Crystal record: AgHg2InSe2S2 (P1)

AgHg2InSe2S2 was built from AgHg2InS4 (I-42m) by replacing 50% of the S by Se in an ordered pattern, then rearranging the Se and S atoms into a pattern of space group P1.

Method
The geometry is from r2SCAN (VASP, 450 eV cutoff). Single-point runs followed with the hybrid HSE06 (VASP).

Computing times, on virtual CPUs of a shared Intel Xeon server
Method | k-points | One run
r2SCAN (VASP) | 4×4×3 | not given
r2SCAN (GPAW) | 4×4×3 | 32 min on 8 CPUs
MS1 (VASP) | 4×4×3 | not given
CAM-B3LYP (VASP) | 2×2×2 | not given
HSE06 (VASP) | 2×2×2 | not given
One run is the wall time to compute the 16-atom cell from scratch, at fixed geometry with those k-points, plus any analysis of its bands, orbitals and charges, which differs between methods.

Spin-orbit coupling is left out of the properties listed below, though the crystal holds Hg. The formation energy's elemental references include the S8 molecule.

Structure
The crystal is triclinic (P1). Its primitive cell in extended XYZ format, in Å:
16
Lattice="-3.002 3.0178 -5.9223 3.036 -3.0164 -5.9386 -6.0399 -6.0361 0.0177" pbc="T T T"
Se -4.479 -7.559 -7.312
Se -4.471 -1.486 -7.35
Se -4.541 -4.533 -10.47
Se -1.488 -4.451 -7.354
S -1.45 -1.422 -4.496
S -7.455 -4.593 -7.393
S -4.602 -4.569 -4.46
S -1.541 -1.53 -10.419
Ag -2.978 2.75 -5.954
Ag -3.028 -3.027 -5.692
In -6.036 -6.014 -5.916
In 0.028 -5.996 -5.928
Hg -2.985 -6.008 -8.895
Hg 0.021 -2.953 -3.03
Hg -3.051 -6 -2.967
Hg -2.996 0.06 -3.03

Properties
Method | Band gap (eV) | Formation energy (eV/atom) | Volume per atom (Å³)
r2SCAN | 0.09 | −0.382 | 27.02
HSE06 | 0.67 | n/a | n/a

The r2SCAN gap is so narrow that the bands may be crossed or inverted. CAM-B3LYP typically makes a semiconductor's gap 2.5 eV too wide. The hybrid CAM-B3LYP in the program VASP disagrees on the band gap, giving 3.12 eV.

Stability
At 0 K, the machine-learned potential PET-OMat-S finds no imaginary vibration at the zone centre.